Crystal record: H4Pb2CuO4Br2 (P4mm)

This crystal was built from H4Pb2CuO4Cl2 (P4mm) by replacing Cl by Br.

How was it computed?
Structure relaxed by PBEsol in the program GPAW. Also run on that structure: PBE+U (VASP; U = 5.2 eV on Cu d). Relaxed separately: the machine-learned potential SevenNet-0.

Computing times, on virtual CPUs of a shared server
Method | k-points | One run
PBEsol (GPAW) | 4×4×5 | 2.4 min on 6 CPUs
PBE+U (VASP) | 4×4×5 | not given
SevenNet-0 | n/a | under 1 s on 1 CPU
One run is the wall time to compute the 13-atom cell from scratch, at fixed geometry with those k-points, plus any analysis of its bands, orbitals and charges, which differs between methods.

Spin-orbit coupling is left out of the properties listed below, though the crystal holds Pb. The formation energy's elemental references include the Br2 molecule. The spins were started parallel, and another order may lie lower.

Where are the atoms?
data_H4Pb2CuO4Br2
_symmetry_space_group_name_H-M 'P4mm'
_symmetry_Int_Tables_number 99
_cell_length_a 5.891
_cell_length_b 5.891
_cell_length_c 5.746
_cell_angle_alpha 90
_cell_angle_beta 90
_cell_angle_gamma 90
loop_
_atom_site_label
_atom_site_fract_x
_atom_site_fract_y
_atom_site_fract_z
H1 0.2967 0.2967 0.1153
O1 0.2342 0.2342 0.9689
Br1 0 0 0.4871
Br2 0.5 0.5 0.4157
Cu1 0 0 0.0231
Pb1 0 0.5 0.7444

What does the calculation predict?
Property | Method and value
Band gap (eV) | PBEsol gives 0.12, PBE+U gives 1.64
Formation energy (eV/atom) | PBEsol gives −1.022, SevenNet-0 gives −1.024
Spin moment per atom (μB) | PBEsol gives 0.08, PBE+U gives 0.08
Volume per atom (Å³) | PBEsol gives 15.34, SevenNet-0 gives 16.43
Bulk modulus (GPa) | SevenNet-0 gives 27

The PBEsol gap is so narrow that the bands may be crossed or inverted. mBJ in the program VASP has no result, as it failed a test of convergence.

What is known of its stability?
At 0 K, SevenNet-0 finds no imaginary vibration at the zone centre.